NiRh2Al3 (P-3m1)

NiRh2Al3 was derived from NiAl (Pm-3m) by replacing 66.7% of the Ni by Rh in an ordered pattern.

r2SCAN: meta-GGA DFT (VASP), gave the structure
MACE-MPA-0: machine-learned potential, relaxed for itself

Computing times, on virtual CPUs of a shared Intel Xeon server
Method | k-points | One run
r2SCAN (VASP) | 10×10×7 | not given
r2SCAN (GPAW) | 10×10×7 | 3 min on 8 CPUs
LAK (VASP) | 10×10×7 | not given
MACE-MPA-0 | n/a | under 1 s on 1 CPU
One run is the wall time to compute the 6-atom cell from scratch, at fixed geometry with those k-points, plus any analysis of its bands, orbitals and charges, which differs between methods.

The properties listed below are for a state with no moment on Ni. The density of states is a broadened average over interpolated bands, and can be 20% or more from the value at the Fermi level itself.

The crystal is trigonal (P-3m1). Its primitive cell in POSCAR format:
NiRh2Al3
1.0
2.9462 -2.9462 0
0 2.9462 2.9462
-2.9547 -2.9547 2.9547
Al Rh Ni
3 2 1
Direct
0.3333 0.6667 0.8333
0.6667 0.3333 0.1716
0 0 0.4951
0 0 0.0026
0.6667 0.3333 0.664
0.3333 0.6667 0.3333

Formation energy (eV/atom): r2SCAN gives −0.963, MACE-MPA-0 gives −0.923
Density of states within 0.4 eV of E_F (states/eV per atom): r2SCAN gives 0.50

At 0 K, PBEsol in the program VASP finds it unstable against strain.